Computed properties of Ti2NAs (R3m)

The starting structure is a calculated one from the Alexandria database (agm005103790).

We optimised the atoms and lattice with plane-wave r2SCAN in our DFT code, keeping the symmetry. For comparison we relaxed it with PBEsol (our DFT code).

Computing times, on virtual CPUs of a shared AMD EPYC server
Method | k-points | One run
r2SCAN (our DFT code) | 14×14×14 | 57 s on 1 CPU
PBEsol (our DFT code) | 14×14×14 | 37 s on 1 CPU
rMS-RPBEl (VASP) | 14×14×14 | not given
r2SCAN+D3(BJ)-ATM (our DFT code) | 14×14×14 | 39 s on 1 CPU
HSE06 (our DFT code) | 11×11×11 | 48 s on 6 CPUs
RPA@r2SCAN (VASP) | n/a | not given
One run is the wall time to compute the 4-atom cell from scratch, at fixed geometry with those k-points, plus any analysis of its bands, orbitals and charges, which differs between methods. The RPA's time for a cell covers about twenty starts of its program, on the primitive cell and several k-meshes, which count as one run.

The plasma energy is the unscreened one, from the bands' slopes on the Fermi surface, which was sampled on a fine grid of its own, and not on the k-mesh. It is not the plasmon's energy, which is shifted by transitions between bands. Among metals that have been measured, Drude fits to optical data mostly come within 10% of such values for simple and noble metals. They are up to about 40% lower for transition metals and their compounds, and lower still for strongly correlated ones. The mean over directions is a root mean square. The resistivity is only the part that phonons cause in a perfect, ordered crystal, by the Boltzmann equation with harmonic phonons and no thermal expansion. In tests, half of 74 compounds measured 1.1 to 2 times r2SCAN's value, or 1.2 to 2.1 times PBEsol's, in part from their defects. A quarter measured more, carbides often several times as much, and a few about a third less than was computed. The mean over directions is the inverse of the mean conductivity, and is near a polycrystal's value.

Trigonal, R3m (No. 160, hexagonal axes), with a = 3.175 Å, c = 17.628 Å
N 3a (0, 0, 0.3917)
Ti 3a (0, 0, 0.9998), 3a (0, 0, 0.7915)
As 3a (0, 0, 0.5618)

Formation energy (eV/atom): r2SCAN gives −1.406, PBEsol gives −1.410
Volume per atom (Å³): r2SCAN gives 12.82, PBEsol gives 12.51
Resistivity from phonons at 300 K (mean over directions), in μΩ cm: r2SCAN gives 23.3, PBEsol gives 20.9
Drude plasma energy (mean over directions), in eV: r2SCAN gives 2.36, PBEsol gives 2.54

It has no band gap in r2SCAN, and the states at the Fermi level are mainly Ti d. It has none in HSE06 either. In Quantum ESPRESSO, PBEsol gives a Drude plasma energy (mean over directions) of 2.62 eV (while in our DFT code it gives 2.54 eV).

At 0 K, r2SCAN finds no imaginary vibration in a supercell of 500 atoms. The RPA's numerical error is about 5 meV per atom in a crystal with a clear gap and 15 in one without, or at times three times that, so it doesn't resolve smaller differences. In RPA@r2SCAN (VASP), at the r2SCAN geometry, this crystal's formation energy from the elements is −1.275 eV/atom.